Relaxed structures from a DFT study of K on Y's site in Y2O3 (Ia-3)

They can include metastable forms and reference structures, such as a clean host or a free molecule. Learned potentials proposed many of the starting structures, and made any amorphous part.

A periodic cell (KO48Y31, charge +1, net moment 1 μB), relaxed in HSE06:
80
Lattice="0 0 -10.6087 0 10.6087 0 10.6087 0 0" pbc="T T T"
Y 0.005 5.256 -10.577
Y 5.357 5.292 -10.603
Y 7.979 7.645 -10.571
Y 7.887 2.361 -10.52
Y 2.873 8.159 -10.355
K 0.43 0.391 -10.093
O 3.776 1.358 -9.555
O 1.504 6.58 -9.59
O 6.79 3.911 -9.55
O 9.042 9.169 -9.438
O 1.061 3.751 -9.228
O 6.361 6.773 -9.212
O 4.42 9.102 -9.19
O 6.595 1.02 -9.131
O 9.289 1.739 -9.061
O 3.961 4.271 -9.098
O 9.223 6.283 -9.143
O 1.627 9.248 -8.925
Y 5.286 2.641 -8.277
Y 10.597 7.934 -8.304
Y 8.288 0.006 -7.981
Y 2.312 5.274 -7.942
Y 7.622 5.279 -7.946
Y 3.047 10.563 -7.906
Y 10.571 2.671 -7.572
Y 5.351 7.917 -7.562
O 1.382 1.015 -6.857
O 9.225 4.27 -6.756
O 3.922 6.338 -6.774
O 6.692 9.551 -6.78
O 4.277 1.478 -6.672
O 6.354 3.786 -6.669
O 1.046 6.769 -6.668
O 9.587 9.1 -6.678
O 9.142 1.357 -6.277
O 1.501 3.92 -6.338
O 6.804 6.644 -6.342
O 3.831 9.211 -6.291
Y 2.671 2.318 -5.354
Y 7.948 8.293 -5.366
Y 7.976 2.978 -5.294
Y 0.016 5.287 -5.322
Y 5.31 5.28 -5.302
Y 2.641 7.598 -5.291
Y 5.326 10.604 -5.328
Y 10.606 10.59 -5.34
O 6.801 1.349 -4.253
O 3.826 3.905 -4.254
O 9.108 6.664 -4.259
O 1.447 9.191 -4.088
O 1.072 1.506 -4.017
O 9.597 3.818 -3.931
O 4.254 6.777 -3.917
O 6.302 9.092 -3.924
O 9.143 9.52 -3.93
O 3.965 1.04 -3.829
O 6.707 4.241 -3.804
O 1.361 6.34 -3.804
Y 10.475 7.879 -3.11
Y 5.334 2.65 -2.999
Y 2.383 0.121 -2.728
Y 3.033 5.306 -2.656
Y 7.517 10.489 -2.725
Y 8.311 5.254 -2.639
Y 0.196 2.766 -2.379
Y 5.279 7.91 -2.285
O 9.536 0.79 -1.713
O 10.21 10.263 -1.748
O 1.419 4.347 -1.484
O 6.717 6.334 -1.5
O 6.444 1.443 -1.409
O 4.333 3.817 -1.384
O 9.632 6.823 -1.376
O 3.699 9.466 -1.4
O 1.754 1.574 -1.297
O 9.167 3.787 -1.102
O 6.716 9.207 -1.072
O 3.868 6.634 -1.016
Y 5.285 0.019 -0.002
Y 2.718 3.038 -0.01

A periodic cell (KO48Y31), relaxed in DD-RSH-CAM:
80
Lattice="0 0 -10.6087 0 10.6087 0 10.6087 0 0" pbc="T T T"
Y 0.008 5.263 -10.588
Y 5.343 5.295 -10.599
Y 7.967 7.629 -10.562
Y 7.888 2.372 -10.494
Y 2.853 8.187 -10.363
K 0.259 0.267 -10.271
O 1.497 6.599 -9.583
O 3.795 1.37 -9.542
O 6.776 3.912 -9.531
O 8.979 9.132 -9.384
O 1.057 3.779 -9.212
O 6.354 6.762 -9.203
O 4.402 9.108 -9.194
O 6.597 1.031 -9.125
O 3.954 4.272 -9.09
O 9.218 6.274 -9.142
O 9.294 1.727 -9.046
O 1.599 9.274 -8.936
Y 5.274 2.64 -8.266
Y 10.585 7.945 -8.295
Y 8.284 0.007 -7.956
Y 2.297 5.278 -7.934
Y 7.617 5.281 -7.934
Y 3.025 10.577 -7.907
Y 10.575 2.672 -7.564
Y 5.343 7.928 -7.558
O 1.384 1.034 -6.836
O 3.92 6.34 -6.77
O 6.686 9.554 -6.763
O 4.273 1.471 -6.665
O 6.353 3.795 -6.662
O 9.221 4.278 -6.731
O 1.04 6.761 -6.673
O 9.587 9.123 -6.681
O 9.139 1.381 -6.269
O 1.496 3.931 -6.326
O 6.786 6.646 -6.347
O 3.842 9.207 -6.313
Y 7.944 8.292 -5.363
Y 10.593 -0.001 -5.314
Y 2.673 2.32 -5.336
Y 7.974 2.993 -5.276
Y 0.017 5.306 -5.279
Y 5.306 5.285 -5.289
Y 2.634 7.597 -5.289
Y 5.311 10.597 -5.293
O 6.793 1.362 -4.239
O 3.837 3.91 -4.239
O 9.114 6.686 -4.239
O 1.465 9.19 -4.21
O 1.089 1.533 -4.028
O 9.104 9.504 -3.986
O 9.592 3.828 -3.904
O 4.255 6.773 -3.904
O 6.312 9.1 -3.908
O 3.947 1.041 -3.818
O 6.706 4.246 -3.797
O 1.373 6.372 -3.792
Y 10.464 8.004 -3.08
Y 5.327 2.643 -2.99
Y 2.296 0.102 -2.709
Y 7.595 10.516 -2.713
Y 3.014 5.309 -2.645
Y 8.329 5.275 -2.633
Y 0.154 2.675 -2.356
Y 5.281 7.928 -2.281
O 0.027 10.103 -1.971
O 9.681 0.601 -1.918
O 1.403 4.333 -1.478
O 6.707 6.338 -1.486
O 6.476 1.45 -1.395
O 4.325 3.827 -1.375
O 9.609 6.815 -1.374
O 3.699 9.471 -1.402
O 1.784 1.604 -1.287
O 9.159 3.783 -1.085
O 6.72 9.211 -1.067
O 3.863 6.649 -1.005
Y 5.292 0.024 -0.001
Y 2.703 3.042 -0.001

A periodic cell (KO48Y31, charge -1, net moment 1 μB), relaxed in DD-RSH-CAM:
80
Lattice="0 0 -10.6087 0 10.6087 0 10.6087 0 0" pbc="T T T"
Y 2.723 3.104 -10.551
Y 5.336 5.329 -10.604
Y 10.605 5.302 -10.599
Y 7.963 7.617 -10.562
Y 2.651 8.284 -10.578
Y 5.302 10.606 -10.606
O 3.756 1.394 -9.571
O 6.764 3.926 -9.555
O 1.489 6.629 -9.571
O 8.936 9.102 -9.339
O 1.07 3.807 -9.213
O 6.352 6.774 -9.207
O 4.319 9.132 -9.211
O 6.624 1.046 -9.116
O 9.354 1.683 -9.094
O 3.936 4.284 -9.11
O 9.229 6.276 -9.13
O 1.506 9.358 -8.941
Y 5.299 2.641 -8.296
Y 10.581 7.969 -8.28
Y 8.289 0.029 -7.955
Y 7.606 5.292 -7.955
Y 2.286 5.304 -7.938
Y 2.991 10.573 -7.943
Y 10.579 2.653 -7.594
Y 5.338 7.97 -7.598
O 1.378 1.053 -6.767
O 9.212 4.266 -6.759
O 3.93 6.347 -6.794
O 6.694 9.572 -6.761
O 4.258 1.49 -6.679
O 6.344 3.812 -6.681
O 1.04 6.762 -6.683
O 9.583 9.14 -6.621
O 9.133 1.398 -6.268
O 1.483 3.928 -6.322
O 6.798 6.684 -6.335
O 3.848 9.211 -6.332
Y 5.322 0.003 -5.313
Y 10.594 0.006 -5.288
Y 2.649 2.298 -5.298
Y 7.945 3.011 -5.289
Y 5.308 5.305 -5.301
Y 10.6 5.314 -5.308
Y 2.658 7.579 -5.334
Y 7.973 8.32 -5.293
O 6.765 1.402 -4.26
O 9.12 6.688 -4.254
O 1.488 9.196 -4.346
O 3.82 3.922 -4.249
O 1.083 1.468 -3.866
O 9.546 3.85 -3.924
O 4.26 6.788 -3.918
O 6.352 9.123 -3.923
O 3.937 1.026 -3.848
O 6.677 4.266 -3.806
O 1.391 6.327 -3.83
O 9.234 9.557 -3.781
Y 5.288 2.644 -2.994
Y 0.024 7.944 -2.995
Y 2.388 10.446 -2.762
Y 7.601 0.033 -2.647
Y 3.009 5.314 -2.646
Y 8.292 5.343 -2.642
Y 10.518 2.702 -2.368
Y 5.328 7.963 -2.292
O 9.097 1.272 -1.67
O 1.399 4.208 -1.48
O 6.689 6.36 -1.48
O 1.275 8.954 -1.528
O 3.984 9.556 -1.495
O 6.283 1.482 -1.379
O 4.278 3.855 -1.37
O 9.568 6.81 -1.373
O 1.731 1.454 -1.247
O 9.11 3.989 -1.053
O 3.845 6.678 -1.037
O 6.812 9.233 -1.044
Y 7.949 2.331 -0.01
K 10.567 10.578 -0.009

A periodic cell (KO48Y31, charge -2), relaxed in DD-RSH-CAM:
80
Lattice="0 0 -10.6087 0 10.6087 0 10.6087 0 0" pbc="T T T"
K 0.002 -0.001 -10.603
Y 5.307 0 -10.603
Y 0.002 5.304 -10.602
Y 5.306 5.305 -10.602
Y 7.957 7.607 -10.565
Y 2.651 8.282 -10.575
O 3.796 1.378 -9.551
O 6.761 3.922 -9.561
O 1.486 6.631 -9.564
O 8.93 9.092 -9.335
O 1.054 3.794 -9.224
O 6.343 6.761 -9.205
O 4.332 9.126 -9.212
O 6.633 1.04 -9.118
O 9.343 1.681 -9.087
O 3.927 4.262 -9.118
O 9.22 6.279 -9.12
O 1.518 9.341 -8.922
Y 5.291 2.638 -8.311
Y 10.584 7.96 -8.276
Y 8.284 0.027 -7.954
Y 2.293 5.289 -7.965
Y 7.602 5.279 -7.956
Y 3.003 10.571 -7.95
Y 10.573 2.653 -7.601
Y 5.331 7.962 -7.594
O 1.381 1.052 -6.808
O 9.213 4.269 -6.755
O 3.929 6.343 -6.791
O 6.688 9.567 -6.753
O 4.264 1.484 -6.677
O 6.345 3.811 -6.675
O 1.044 6.759 -6.68
O 9.571 9.124 -6.625
O 9.128 1.391 -6.274
O 1.487 3.926 -6.341
O 6.8 6.682 -6.337
O 3.85 9.211 -6.334
Y 0.002 0 -5.298
Y 5.306 0 -5.298
Y 2.64 2.291 -5.314
Y 7.964 3.009 -5.274
Y 0.002 5.304 -5.298
Y 5.307 5.305 -5.298
Y 2.648 7.6 -5.323
Y 7.972 8.317 -5.282
O 6.763 1.398 -4.262
O 3.814 3.927 -4.26
O 9.127 6.683 -4.256
O 1.485 9.218 -4.323
O 1.041 1.484 -3.971
O 9.569 3.849 -3.916
O 4.268 6.798 -3.921
O 6.349 9.124 -3.919
O 3.925 1.042 -3.843
O 6.684 4.265 -3.805
O 1.4 6.34 -3.842
O 9.233 9.558 -3.788
Y 5.281 2.646 -3.002
Y 0.039 7.956 -2.995
Y 7.609 0.038 -2.646
Y 3.01 5.329 -2.64
Y 8.32 5.32 -2.632
Y 2.329 10.582 -2.642
Y 0.03 2.648 -2.321
Y 5.322 7.971 -2.285
O 9.095 1.268 -1.675
O 1.393 4.329 -1.476
O 6.685 6.346 -1.478
O 1.27 8.928 -1.51
O 3.98 9.569 -1.478
O 6.281 1.483 -1.385
O 4.271 3.848 -1.391
O 9.559 6.815 -1.372
O 1.683 1.516 -1.261
O 9.126 3.978 -1.033
O 3.851 6.686 -1.036
O 6.817 9.23 -1.045
Y 7.963 2.326 -0.021
Y 2.655 3.001 -0.032

A periodic cell (KO48Y31, charge -1, net moment 1 μB), relaxed in DD-RSH-CAM:
80
Lattice="0 0 -10.6087 0 10.6087 0 10.6087 0 0" pbc="T T T"
K 0.033 0.015 -10.56
Y 0.001 5.296 -10.586
Y 5.295 5.314 -10.594
Y 7.956 7.601 -10.566
Y 2.642 8.284 -10.578
Y 5.31 10.606 -10.595
Y 7.91 2.372 -10.516
O 3.799 1.378 -9.561
O 1.472 6.626 -9.572
O 6.762 3.931 -9.539
O 8.93 9.098 -9.343
O 1.052 3.787 -9.226
O 6.342 6.763 -9.205
O 4.333 9.134 -9.222
O 6.624 1.063 -9.102
O 9.335 1.678 -9.086
O 3.923 4.262 -9.113
O 9.212 6.272 -9.126
O 1.513 9.338 -8.928
Y 5.265 2.649 -8.287
Y 10.58 7.959 -8.279
Y 2.29 5.295 -7.962
Y 2.992 10.567 -7.956
Y 8.28 0.015 -7.943
Y 7.598 5.297 -7.935
Y 10.578 2.652 -7.592
Y 5.322 7.962 -7.6
O 1.377 1.048 -6.806
O 9.208 4.267 -6.76
O 3.927 6.343 -6.79
O 6.682 9.563 -6.754
O 4.252 1.484 -6.684
O 6.342 3.813 -6.671
O 1.042 6.767 -6.686
O 9.564 9.123 -6.614
O 9.126 1.387 -6.276
O 1.485 3.929 -6.341
O 6.795 6.686 -6.334
O 3.838 9.212 -6.345
Y 0.002 0.006 -5.294
Y 5.28 0.001 -5.326
Y 2.649 2.297 -5.325
Y 7.966 3.005 -5.283
Y 5.304 5.306 -5.298
Y 10.605 5.321 -5.318
Y 2.641 7.604 -5.326
Y 7.966 8.301 -5.295
O 6.755 1.377 -4.27
O 3.819 3.924 -4.252
O 9.119 6.688 -4.25
O 1.475 9.219 -4.313
O 1.056 1.502 -3.976
O 9.585 3.857 -3.932
O 4.265 6.8 -3.922
O 6.327 9.117 -3.928
O 3.932 1.044 -3.839
O 6.688 4.254 -3.811
O 1.398 6.335 -3.84
O 9.216 9.578 -3.747
Y 5.292 2.652 -3.004
Y 0.038 7.949 -2.983
Y 7.505 10.559 -2.714
Y 3.031 5.342 -2.649
Y 8.313 5.306 -2.643
Y 2.328 10.584 -2.645
Y 0.163 2.768 -2.378
Y 5.304 7.946 -2.278
O 9.161 1.258 -1.731
O 1.415 4.354 -1.48
O 6.683 6.331 -1.473
O 1.254 8.947 -1.501
O 3.983 9.579 -1.48
O 6.397 1.484 -1.393
O 4.284 3.836 -1.384
O 9.556 6.772 -1.369
O 1.663 1.538 -1.272
O 9.143 3.869 -1.081
O 6.804 9.219 -1.063
O 3.85 6.686 -1.033
Y 2.667 3.003 -0.016

A periodic cell (KO48Y31, charge +2), relaxed in DD-RSH-CAM:
80
Lattice="0 0 -10.6087 0 10.6087 0 10.6087 0 0" pbc="T T T"
Y 2.722 3.101 -10.561
Y 7.903 2.377 -10.515
O 3.77 1.402 -9.574
O 6.764 3.94 -9.547
O 1.469 6.718 -9.527
O 8.891 9.162 -9.353
O 1.061 3.841 -9.229
O 6.327 6.779 -9.24
O 4.194 9.14 -9.233
O 6.602 1.073 -9.095
O 9.352 1.634 -9.1
O 3.928 4.283 -9.118
O 9.197 6.352 -9.13
O 1.433 9.376 -8.884
Y 5.286 2.682 -8.278
Y 10.56 7.788 -8.183
Y 3.086 0.051 -7.885
Y 2.316 5.298 -7.934
Y 7.582 5.302 -7.934
Y 8.216 0.159 -7.828
Y 10.59 2.675 -7.606
Y 5.297 7.965 -7.618
O 1.383 1.035 -6.816
O 9.213 4.284 -6.779
O 3.924 6.353 -6.792
O 6.662 9.578 -6.774
O 4.261 1.503 -6.677
O 6.348 3.822 -6.683
O 1.04 6.752 -6.675
O 9.524 9.136 -6.729
O 6.776 6.696 -6.362
O 9.138 1.416 -6.262
O 1.492 3.921 -6.34
O 3.838 9.228 -6.34
Y 5.303 0 -5.307
Y 10.607 0 -5.307
Y 2.657 2.312 -5.29
Y 7.939 3.02 -5.291
Y 5.303 5.304 -5.307
Y 10.608 5.304 -5.307
Y 2.667 7.588 -5.323
Y 7.949 8.297 -5.324
O 1.468 9.192 -4.351
O 6.769 1.38 -4.274
O 3.83 3.912 -4.252
O 9.114 6.687 -4.274
O 1.082 1.472 -3.884
O 9.566 3.856 -3.939
O 4.258 6.786 -3.93
O 6.345 9.105 -3.936
O 3.944 1.03 -3.84
O 6.683 4.255 -3.822
O 1.393 6.325 -3.835
O 9.223 9.573 -3.797
Y 5.309 2.643 -2.996
Y 0.016 7.933 -3.007
Y 2.39 10.449 -2.786
Y 3.024 5.306 -2.68
Y 8.291 5.31 -2.68
Y 7.521 10.557 -2.728
Y 0.046 2.82 -2.431
Y 5.321 7.926 -2.335
O 9.174 1.233 -1.73
O 1.409 4.256 -1.484
O 6.679 6.325 -1.496
O 1.254 8.974 -1.514
O 4.004 9.535 -1.519
O 6.413 1.468 -1.381
O 4.279 3.829 -1.374
O 9.545 6.768 -1.385
O 1.715 1.446 -1.26
O 9.137 3.889 -1.087
O 3.841 6.668 -1.067
O 6.837 9.206 -1.04
Y 7.884 7.507 -0.053
Y 2.704 8.231 -0.099
Y 5.303 0 -0.003
K 10.607 0 -0.003
Y 5.303 5.304 -0.002
Y 10.607 5.304 -0.003

A periodic cell (KO48Y31, charge +1, net moment 1 μB), relaxed in DD-RSH-CAM:
80
Lattice="0 0 -10.6087 0 10.6087 0 10.6087 0 0" pbc="T T T"
Y 5.292 0.017 -10.603
Y 0.01 5.261 -10.578
Y 5.356 5.289 -10.602
Y 7.975 7.634 -10.565
Y 7.889 2.364 -10.512
Y 2.883 8.159 -10.345
K 0.399 0.362 -10.116
O 1.5 6.587 -9.581
O 3.789 1.362 -9.548
O 6.784 3.907 -9.544
O 9.03 9.153 -9.421
O 1.063 3.763 -9.224
O 6.361 6.763 -9.206
O 4.417 9.109 -9.18
O 6.603 1.027 -9.133
O 9.29 1.728 -9.058
O 3.959 4.267 -9.102
O 9.222 6.283 -9.148
O 1.627 9.249 -8.931
Y 5.284 2.641 -8.275
Y 10.597 7.935 -8.3
Y 8.289 0.003 -7.975
Y 2.311 5.272 -7.941
Y 7.619 5.28 -7.944
Y 3.044 10.565 -7.906
Y 10.573 2.667 -7.573
Y 5.351 7.917 -7.558
O 1.383 1.014 -6.843
O 9.221 4.261 -6.753
O 3.92 6.341 -6.764
O 6.694 9.547 -6.77
O 4.273 1.47 -6.674
O 6.357 3.794 -6.67
O 1.05 6.76 -6.672
O 9.586 9.108 -6.674
O 9.147 1.362 -6.276
O 1.494 3.915 -6.342
O 6.796 6.648 -6.344
O 3.834 9.206 -6.297
Y 2.672 2.317 -5.353
Y 7.946 8.295 -5.365
Y 7.974 2.981 -5.294
Y 0.015 5.282 -5.327
Y 5.31 5.279 -5.3
Y 2.642 7.591 -5.291
Y 5.319 10.601 -5.325
Y 10.601 10.594 -5.332
O 6.79 1.351 -4.253
O 3.835 3.902 -4.25
O 9.11 6.658 -4.264
O 1.439 9.191 -4.08
O 1.082 1.506 -4.013
O 9.596 3.824 -3.928
O 4.251 6.771 -3.909
O 6.299 9.097 -3.92
O 9.133 9.504 -3.93
O 3.961 1.044 -3.833
O 6.712 4.237 -3.808
O 1.365 6.337 -3.817
Y 10.472 7.866 -3.128
Y 5.335 2.651 -3.001
Y 2.381 0.13 -2.725
Y 3.038 5.304 -2.653
Y 7.507 10.492 -2.73
Y 8.314 5.251 -2.639
Y 0.2 2.773 -2.381
Y 5.278 7.91 -2.278
O 9.534 0.8 -1.771
O 10.262 10.332 -1.807
O 1.425 4.349 -1.476
O 6.721 6.334 -1.492
O 6.451 1.438 -1.407
O 4.329 3.823 -1.386
O 9.627 6.821 -1.385
O 3.694 9.466 -1.387
O 1.755 1.586 -1.294
O 9.175 3.789 -1.101
O 6.712 9.204 -1.075
O 3.877 6.639 -1.014
Y 2.717 3.039 -0.005

A periodic cell (KO48Y31, charge +2, net moment 4 μB), relaxed in HSE06:
80
Lattice="0 0 -10.6087 0 10.6087 0 10.6087 0 0" pbc="T T T"
Y 2.71 3.082 -10.586
Y 7.896 2.373 -10.522
O 3.749 1.383 -9.59
O 6.768 3.943 -9.549
O 1.48 6.718 -9.536
O 8.879 9.161 -9.321
O 1.052 3.832 -9.237
O 6.323 6.783 -9.233
O 4.209 9.13 -9.233
O 6.594 1.066 -9.097
O 9.353 1.646 -9.104
O 3.922 4.278 -9.121
O 9.208 6.336 -9.126
O 1.448 9.357 -8.877
Y 5.276 2.675 -8.287
Y 10.567 7.808 -8.195
Y 3.068 0.031 -7.894
Y 2.317 5.29 -7.936
Y 7.587 5.298 -7.932
Y 8.21 0.156 -7.845
Y 10.583 2.677 -7.609
Y 5.3 7.959 -7.612
O 1.372 1.03 -6.824
O 9.217 4.287 -6.784
O 3.924 6.345 -6.799
O 6.661 9.573 -6.776
O 4.258 1.503 -6.683
O 6.338 3.813 -6.685
O 1.04 6.759 -6.674
O 9.52 9.132 -6.728
O 6.786 6.691 -6.353
O 9.136 1.406 -6.258
O 1.499 3.921 -6.34
O 3.833 9.224 -6.334
Y 5.303 0 -5.307
Y 10.607 0 -5.307
Y 2.668 2.315 -5.304
Y 7.937 3.017 -5.295
Y 5.303 5.304 -5.307
Y 10.608 5.304 -5.307
Y 2.669 7.591 -5.319
Y 7.939 8.293 -5.31
O 1.47 9.202 -4.356
O 6.773 1.384 -4.279
O 3.82 3.917 -4.261
O 9.107 6.687 -4.274
O 1.086 1.476 -3.886
O 9.566 3.848 -3.94
O 4.268 6.795 -3.928
O 6.348 9.105 -3.93
O 3.945 1.035 -3.838
O 6.682 4.263 -3.814
O 1.389 6.321 -3.83
O 9.235 9.578 -3.789
Y 5.306 2.649 -3.002
Y 0.023 7.931 -3.005
Y 2.396 10.453 -2.769
Y 3.019 5.309 -2.682
Y 8.29 5.318 -2.678
Y 7.538 10.577 -2.72
Y 0.039 2.8 -2.419
Y 5.331 7.933 -2.326
O 9.158 1.251 -1.737
O 1.398 4.272 -1.488
O 6.684 6.33 -1.493
O 1.253 8.962 -1.509
O 4.012 9.542 -1.517
O 6.397 1.478 -1.381
O 4.283 3.825 -1.38
O 9.554 6.776 -1.377
O 1.727 1.447 -1.293
O 9.127 3.89 -1.077
O 3.838 6.665 -1.065
O 6.858 9.225 -1.023
Y 2.71 8.235 -0.091
Y 5.303 0 -0.003
K 10.607 0 -0.003
Y 5.303 5.304 -0.002
Y 10.607 5.304 -0.003
Y 7.897 7.526 -0.027

A periodic cell (KO48Y31, charge +2, net moment 4 μB), relaxed in DD-RSH-CAM:
80
Lattice="0 0 -10.6087 0 10.6087 0 10.6087 0 0" pbc="T T T"
Y 5.298 0.016 -10.606
Y 2.717 3.092 -10.571
Y 10.605 5.308 -10.587
K 0.065 0.076 -10.521
Y 7.893 2.375 -10.518
Y 2.773 8.22 -10.464
O 3.741 1.381 -9.594
O 1.496 6.615 -9.552
O 6.774 3.94 -9.547
O 8.883 9.182 -9.395
O 1.05 3.799 -9.231
O 6.332 6.769 -9.235
O 4.341 9.145 -9.211
O 6.601 1.069 -9.104
O 9.336 1.641 -9.09
O 3.924 4.265 -9.122
O 9.216 6.413 -9.14
O 1.515 9.344 -8.978
Y 5.275 2.661 -8.282
Y 0.081 7.919 -8.236
Y 7.606 5.315 -7.95
Y 2.311 5.283 -7.94
Y 2.986 10.587 -7.935
Y 8.228 0.147 -7.838
Y 10.583 2.665 -7.601
Y 5.315 7.957 -7.597
O 1.365 1.045 -6.767
O 9.215 4.274 -6.793
O 3.923 6.344 -6.789
O 6.676 9.573 -6.769
O 4.241 1.499 -6.696
O 6.341 3.828 -6.693
O 1.058 6.773 -6.682
O 9.54 9.156 -6.709
O 6.79 6.694 -6.359
O 9.135 1.403 -6.251
O 1.483 3.924 -6.348
O 3.821 9.22 -6.332
Y 5.296 0.01 -5.348
Y 10.599 0.003 -5.3
Y 2.662 2.325 -5.328
Y 7.933 3.022 -5.31
Y 5.303 5.306 -5.309
Y 10.604 5.302 -5.349
Y 2.67 7.585 -5.32
Y 7.935 8.307 -5.332
O 6.761 1.386 -4.289
O 3.832 3.917 -4.256
O 9.104 6.679 -4.291
O 1.477 9.189 -4.239
O 9.562 3.859 -3.95
O 3.949 1.039 -3.853
O 1.107 1.49 -3.867
O 4.246 6.783 -3.917
O 6.315 9.112 -3.94
O 6.689 4.257 -3.824
O 1.373 6.311 -3.846
O 9.212 9.552 -3.798
Y 10.552 7.862 -3.098
Y 5.318 2.663 -3.006
Y 2.442 10.551 -2.814
Y 3.018 5.306 -2.664
Y 8.28 5.304 -2.676
Y 7.503 10.556 -2.737
Y 0.031 2.832 -2.423
Y 5.284 7.932 -2.308
O 9.178 1.212 -1.734
O 1.396 4.264 -1.479
O 6.678 6.33 -1.5
O 3.888 9.517 -1.481
O 6.409 1.474 -1.397
O 4.279 3.827 -1.382
O 9.555 6.799 -1.401
O 1.224 8.894 -1.439
O 1.715 1.446 -1.285
O 9.12 3.895 -1.095
O 6.795 9.213 -1.057
O 3.846 6.66 -1.037
Y 7.877 7.526 -0.05
Y 5.307 5.297 -0.001
